Relaxed structures: ZrTiNbN3

Films of ZrTiNbN3 with (010) faces were cut to different thicknesses. Each has the bulk's composition, and bare surfaces. Indices refer to the conventional cell of the ordered crystal (C2/c). The in-plane lattice was held at the bulk's, and all atoms relaxed.

ZrTiNbN3 (C2/c), relaxed in PBEsol:
{"group": "C2/c", "cell": {"a": 5.36, "b": 9.343, "c": 5.36, "beta": 109.27}, "sites": [["N", "4d", 0.25, 0.25, 0.5], ["N", "8f", 0.2357, 0.0802, 0.9988], ["Nb", "4e", 0, 0.248, 0.75], ["Ti", "4e", 0, 0.0863, 0.25], ["Zr", "4e", 0, 0.4154, 0.25]]}

The (010) surface of ZrTiNbN3 (C2/c), 4.7 Å film, relaxed in r2SCAN:
12
Lattice="5.3946 0.001 0 -1.7797 5.0947 0 0 0 16.172" pbc="T T F"
N 2.322 1.225 6.591
Zr 0.459 2.548 6.551
N 3.99 3.872 6.591
Ti 4.046 0.001 6.833
Nb 1.349 0 8.086
N -0.445 1.274 8.086
Nb 3.156 2.548 8.086
N 1.363 3.822 8.086
Ti 0.459 2.548 9.339
Zr 4.046 0.001 9.621
N 2.183 1.324 9.582
N -1.265 3.772 9.582

The (010) surface of ZrTiNbN3 (C2/c), 4.7 Å film, relaxed in PBEsol:
12
Lattice="5.3597 0.0002 0 -1.7689 5.0596 0 0 0 16.172" pbc="T T F"
N 2.307 1.216 6.588
Zr 0.455 2.53 6.568
N 3.964 3.844 6.588
Ti 4.02 0 6.83
Nb 1.34 0 8.086
N -0.442 1.265 8.086
Nb 3.135 2.53 8.086
N 1.353 3.795 8.086
Ti 0.455 2.53 9.342
Zr 4.02 0 9.604
N 2.168 1.314 9.584
N -1.257 3.746 9.584

The (010) surface of ZrTiNbN3 (C2/c), 9.3 Å film, relaxed in r2SCAN:
24
Lattice="5.3946 0.001 0 -1.7797 5.0947 0 0 0 20.8437" pbc="T T F"
N 2.312 1.23 6.553
Zr 0.459 2.548 6.587
N 4.001 3.866 6.553
Ti 4.046 0.001 6.8
Nb 1.349 0 7.968
N -0.424 1.302 8.049
Nb 3.156 2.548 8.005
N 1.342 3.793 8.049
Ti 0.459 2.548 9.546
Zr 4.046 0.001 9.627
N 2.231 1.341 9.668
N 4.081 3.755 9.668
Zr 1.349 0 11.217
N -0.466 1.341 11.175
N 1.384 3.754 11.175
Ti 3.156 2.548 11.298
N 2.273 1.303 12.794
Nb 0.459 2.548 12.839
N 4.039 3.794 12.794
Nb 4.046 0.001 12.876
Ti 1.349 0 14.044
N -0.386 1.23 14.291
Zr 3.156 2.548 14.256
N 1.303 3.865 14.291

The (010) surface of ZrTiNbN3 (C2/c), 9.3 Å film, relaxed in PBEsol:
24
Lattice="5.3597 0.0002 0 -1.7689 5.0596 0 0 0 20.8437" pbc="T T F"
N 2.296 1.219 6.57
Zr 0.455 2.53 6.611
N 3.974 3.841 6.57
Ti 4.02 0 6.821
Nb 1.34 0 8.012
Nb 3.135 2.53 8.036
N -0.423 1.292 8.066
N 1.334 3.767 8.066
Zr 4.02 0 9.638
Ti 0.455 2.53 9.565
N 2.219 1.339 9.675
N 4.051 3.721 9.675
Zr 1.34 0 11.205
N -0.461 1.339 11.169
N 1.372 3.721 11.169
Ti 3.135 2.53 11.278
Nb 4.02 0 12.832
N 2.257 1.293 12.777
Nb 0.455 2.53 12.807
N 4.014 3.767 12.777
Ti 1.34 0 14.023
Zr 3.135 2.53 14.233
N -0.383 1.218 14.273
N 1.294 3.841 14.273

The (010) surface of ZrTiNbN3 (C2/c), 14.0 Å film, relaxed in r2SCAN:
36
Lattice="5.3946 0.001 0 -1.7797 5.0947 0 0 0 25.5154" pbc="T T F"
N 2.31 1.23 6.523
N 4.002 3.867 6.523
Zr 0.459 2.548 6.55
Ti 4.046 0.001 6.773
Nb 1.349 0 7.949
N -0.429 1.293 8.023
Nb 3.156 2.548 7.987
N 1.347 3.802 8.023
Ti 0.459 2.548 9.498
Zr 4.046 0.001 9.623
N 2.229 1.339 9.644
N -1.312 3.756 9.644
N -0.455 1.357 11.134
N 1.373 3.738 11.134
Zr 1.349 0 11.214
Ti 3.156 2.548 11.26
Nb 0.459 2.548 12.74
Nb 4.046 0.001 12.775
N 2.252 1.274 12.758
N -1.335 3.821 12.758
Ti 1.349 0 14.255
Zr 3.156 2.548 14.301
N 4.96 1.192 14.381
N 1.352 3.905 14.381
N 2.275 1.209 15.871
Zr 0.459 2.548 15.892
N -1.358 3.886 15.871
Ti 4.046 0.001 16.017
Nb 1.349 0 17.528
N 4.934 1.255 17.493
N 1.378 3.841 17.493
Nb 3.156 2.548 17.566
Ti 0.459 2.548 18.742
Zr 4.046 0.001 18.965
N 2.195 1.319 18.992
N -1.277 3.776 18.992

The (010) surface of ZrTiNbN3 (C2/c), 14.0 Å film, relaxed in PBEsol:
36
Lattice="5.3597 0.0002 0 -1.7689 5.0596 0 0 0 25.5154" pbc="T T F"
N 2.295 1.218 6.563
Zr 0.455 2.53 6.594
N 3.976 3.842 6.563
Ti 4.02 0 6.814
Nb 1.34 0 8.011
Nb 3.135 2.53 8.037
N -0.426 1.286 8.059
N 1.337 3.774 8.059
Ti 0.455 2.53 9.539
Zr 4.02 0 9.649
N 2.216 1.336 9.67
N 4.054 3.724 9.67
Zr 1.34 0 11.219
N -0.451 1.352 11.154
N 1.362 3.708 11.154
Ti 3.135 2.53 11.263
Nb 0.455 2.53 12.748
Nb 4.02 0 12.768
N 2.238 1.265 12.758
N -1.327 3.795 12.758
Ti 1.34 0 14.252
Zr 3.135 2.53 14.296
N 4.926 1.178 14.361
N 1.344 3.882 14.361
N 2.259 1.194 15.846
N -1.348 3.866 15.846
Zr 0.455 2.53 15.866
Ti 4.02 0 15.976
Nb 1.34 0 17.478
N 4.902 1.244 17.456
Nb 3.135 2.53 17.504
N 1.369 3.816 17.456
Ti 0.455 2.53 18.701
Zr 4.02 0 18.921
N 2.181 1.312 18.953
N -1.27 3.748 18.953
